Relaxed structures: AgCu3

The amount of Zn in AgCu3 was varied, by putting it in place of one Ag atom in cells of 32 and 16 atoms. In each cell the atoms and the lattice relaxed.

AgCu3 (P4/mmm), relaxed in r2SCAN+SOC:
{"group": "P4/mmm", "cell": {"a": 2.745, "c": 13.735}, "sites": [["Ag", "2h", 0.5, 0.5, 0.3618], ["Cu", "1a", 0, 0, 0], ["Cu", "1b", 0, 0, 0.5], ["Cu", "2g", 0, 0, 0.2233], ["Cu", "2h", 0.5, 0.5, 0.1116]]}

AgCu3 (P4/mmm), relaxed in HSE06:
{"group": "P4/mmm", "cell": {"a": 2.759, "c": 14.168}, "sites": [["Ag", "2h", 0.5, 0.5, 0.3635], ["Cu", "1a", 0, 0, 0], ["Cu", "1b", 0, 0, 0.5], ["Cu", "2g", 0, 0, 0.2269], ["Cu", "2h", 0.5, 0.5, 0.1133]]}

AgCu3 (P4/mmm), relaxed in HSE12:
{"group": "P4/mmm", "cell": {"a": 2.763, "c": 14.168}, "sites": [["Ag", "2h", 0.5, 0.5, 0.3635], ["Cu", "1a", 0, 0, 0], ["Cu", "1b", 0, 0, 0.5], ["Cu", "2g", 0, 0, 0.227], ["Cu", "2h", 0.5, 0.5, 0.1133]]}

Zn substituting for Ag in AgCu3 (P4/mmm), 12.5% Zn, relaxed in r2SCAN:
{"group": "I4mm", "cell": {"a": 5.51, "c": 27.023}, "sites": [["Ag", "2a", 0, 0, 0.0637], ["Ag", "2a", 0, 0, 0.5727], ["Ag", "2a", 0, 0, 0.9318], ["Ag", "4b", 0, 0.5, 0.0679], ["Ag", "4b", 0, 0.5, 0.4311], ["Cu", "2a", 0, 0, 0.1977], ["Cu", "2a", 0, 0, 0.3032], ["Cu", "2a", 0, 0, 0.6901], ["Cu", "2a", 0, 0, 0.8104], ["Cu", "4b", 0, 0.5, 0.1939], ["Cu", "4b", 0, 0.5, 0.3068], ["Cu", "8c", 0.2378, 0.2378, 0.4987], ["Cu", "8c", 0.24, 0.24, 0.1376], ["Cu", "8c", 0.241, 0.241, 0.3634], ["Cu", "8c", 0.2412, 0.2412, 0.7503], ["Zn", "2a", 0, 0, 0.4308]]}

Zn substituting for Ag in AgCu3 (P4/mmm), 12.5% Zn, relaxed in PBEsol:
{"group": "I4mm", "cell": {"a": 5.407, "c": 27.583}, "sites": [["Ag", "2a", 0, 0, 0.0654], ["Ag", "2a", 0, 0, 0.5699], ["Ag", "2a", 0, 0, 0.9319], ["Ag", "4b", 0, 0.5, 0.0673], ["Ag", "4b", 0, 0.5, 0.4317], ["Cu", "2a", 0, 0, 0.1951], ["Cu", "2a", 0, 0, 0.3052], ["Cu", "2a", 0, 0, 0.6915], ["Cu", "2a", 0, 0, 0.8095], ["Cu", "4b", 0, 0.5, 0.1933], ["Cu", "4b", 0, 0.5, 0.3075], ["Cu", "8c", 0.2425, 0.2425, 0.4988], ["Cu", "8c", 0.2433, 0.2433, 0.3645], ["Cu", "8c", 0.2452, 0.2452, 0.7504], ["Cu", "8c", 0.2456, 0.2456, 0.1362], ["Zn", "2a", 0, 0, 0.4319]]}

Zn substituting for Ag in AgCu3 (P4/mmm), 12.5% Zn, relaxed in r2SCAN+SOC:
{"group": "I4mm", "cell": {"a": 5.509, "c": 27.028}, "sites": [["Ag", "2a", 0, 0, 0.0637], ["Ag", "2a", 0, 0, 0.5726], ["Ag", "2a", 0, 0, 0.9318], ["Ag", "4b", 0, 0.5, 0.0679], ["Ag", "4b", 0, 0.5, 0.4311], ["Cu", "2a", 0, 0, 0.1977], ["Cu", "2a", 0, 0, 0.3033], ["Cu", "2a", 0, 0, 0.6901], ["Cu", "2a", 0, 0, 0.8104], ["Cu", "4b", 0, 0.5, 0.1939], ["Cu", "4b", 0, 0.5, 0.3069], ["Cu", "8c", 0.2379, 0.2379, 0.4987], ["Cu", "8c", 0.2401, 0.2401, 0.1375], ["Cu", "8c", 0.2411, 0.2411, 0.3635], ["Cu", "8c", 0.2413, 0.2413, 0.7503], ["Zn", "2a", 0, 0, 0.4309]]}

Zn substituting for Ag in AgCu3 (P4/mmm), 12.5% Zn, relaxed in HSE06:
{"group": "I4mm", "cell": {"a": 5.547, "c": 27.813}, "sites": [["Ag", "2a", 0, 0, 0.0652], ["Ag", "2a", 0, 0, 0.5703], ["Ag", "2a", 0, 0, 0.9318], ["Ag", "4b", 0, 0.5, 0.0674], ["Ag", "4b", 0, 0.5, 0.4316], ["Cu", "2a", 0, 0, 0.1954], ["Cu", "2a", 0, 0, 0.305], ["Cu", "2a", 0, 0, 0.6916], ["Cu", "2a", 0, 0, 0.8095], ["Cu", "4b", 0, 0.5, 0.1935], ["Cu", "4b", 0, 0.5, 0.3074], ["Cu", "8c", 0.242, 0.242, 0.4988], ["Cu", "8c", 0.2429, 0.2429, 0.3644], ["Cu", "8c", 0.2449, 0.2449, 0.7504], ["Cu", "8c", 0.2452, 0.2452, 0.1364], ["Zn", "2a", 0, 0, 0.4317]]}

Zn substituting for Ag in AgCu3 (P4/mmm), 25% Zn, relaxed in r2SCAN:
16
Lattice="-2.6627 2.6627 0 -2.6627 -2.6627 0 2.6627 0 14.3303" pbc="T T T"
Cu -2.663 0 0.019
Cu 0 0 0.019
Cu -1.331 -1.331 1.654
Cu -1.331 1.331 1.669
Cu -2.663 0 3.313
Cu 0 0 3.313
Zn -1.331 -1.331 5.217
Ag -1.331 1.331 5.208
Cu -2.663 0 7.101
Cu 0 0 7.101
Ag -1.331 -1.331 9.099
Ag -1.331 1.331 9.064
Cu -2.663 0 11.063
Cu 0 0 11.063
Cu -1.331 -1.331 12.71
Cu -1.331 1.331 12.699

Zn substituting for Ag in AgCu3 (P4/mmm), 25% Zn, relaxed in PBEsol:
16
Lattice="-2.6433 2.6433 0 -2.6433 -2.6433 0 2.6433 0 14.3079" pbc="T T T"
Cu -2.643 0 0.016
Cu 0 0 0.016
Cu -1.322 -1.322 1.658
Cu -1.322 1.322 1.675
Cu -2.643 0 3.324
Cu 0 0 3.324
Zn -1.322 -1.322 5.219
Ag -1.322 1.322 5.212
Cu -2.643 0 7.098
Cu 0 0 7.098
Ag -1.322 1.322 9.043
Ag -1.322 -1.322 9.079
Cu -2.643 0 11.024
Cu 0 0 11.024
Cu -1.322 -1.322 12.678
Cu -1.322 1.322 12.667

Zn substituting for Ag in AgCu3 (P4/mmm), 25% Zn, relaxed in r2SCAN+SOC:
16
Lattice="-2.6626 2.6626 0 -2.6626 -2.6626 0 2.6626 0 14.3275" pbc="T T T"
Cu -2.663 0 0.019
Cu 0 0 0.019
Cu -1.331 -1.331 1.654
Cu -1.331 1.331 1.669
Cu -2.663 0 3.313
Cu 0 0 3.313
Zn -1.331 -1.331 5.216
Ag -1.331 1.331 5.208
Cu -2.663 0 7.1
Cu 0 0 7.1
Ag -1.331 -1.331 9.097
Ag -1.331 1.331 9.062
Cu -2.663 0 11.06
Cu 0 0 11.06
Cu -1.331 -1.331 12.707
Cu -1.331 1.331 12.696

Zn substituting for Ag in AgCu3 (P4/mmm), 25% Zn, relaxed in HSE06:
16
Lattice="-2.6822 2.6822 0 -2.6822 -2.6822 0 2.6822 0 14.7326" pbc="T T T"
Cu -2.682 0 0.011
Cu 0 0 0.011
Cu -1.341 -1.341 1.705
Cu -1.341 1.341 1.726
Cu -2.682 0 3.429
Cu 0 0 3.429
Zn -1.341 -1.341 5.382
Ag -1.341 1.341 5.375
Cu -2.682 0 7.319
Cu 0 0 7.319
Ag -1.341 1.341 9.309
Ag -1.341 -1.341 9.351
Cu -2.682 0 11.34
Cu 0 0 11.34
Cu -1.341 -1.341 13.049
Cu -1.341 1.341 13.033

Zn substituting for Ag in AgCu3 (P4/mmm), 25% Zn, relaxed in HSE12:
16
Lattice="-2.6841 2.6841 0 -2.6841 -2.6841 0 2.6841 0 14.7382" pbc="T T T"
Cu -2.684 0 0.011
Cu 0 0 0.011
Cu -1.342 -1.342 1.705
Cu -1.342 1.342 1.727
Cu -2.684 0 3.431
Cu 0 0 3.431
Zn -1.342 -1.342 5.383
Ag -1.342 1.342 5.378
Cu -2.684 0 7.322
Cu 0 0 7.322
Ag -1.342 1.342 9.312
Ag -1.342 -1.342 9.355
Cu -2.684 0 11.343
Cu 0 0 11.343
Cu -1.342 1.342 13.038
Cu -1.342 -1.342 13.054
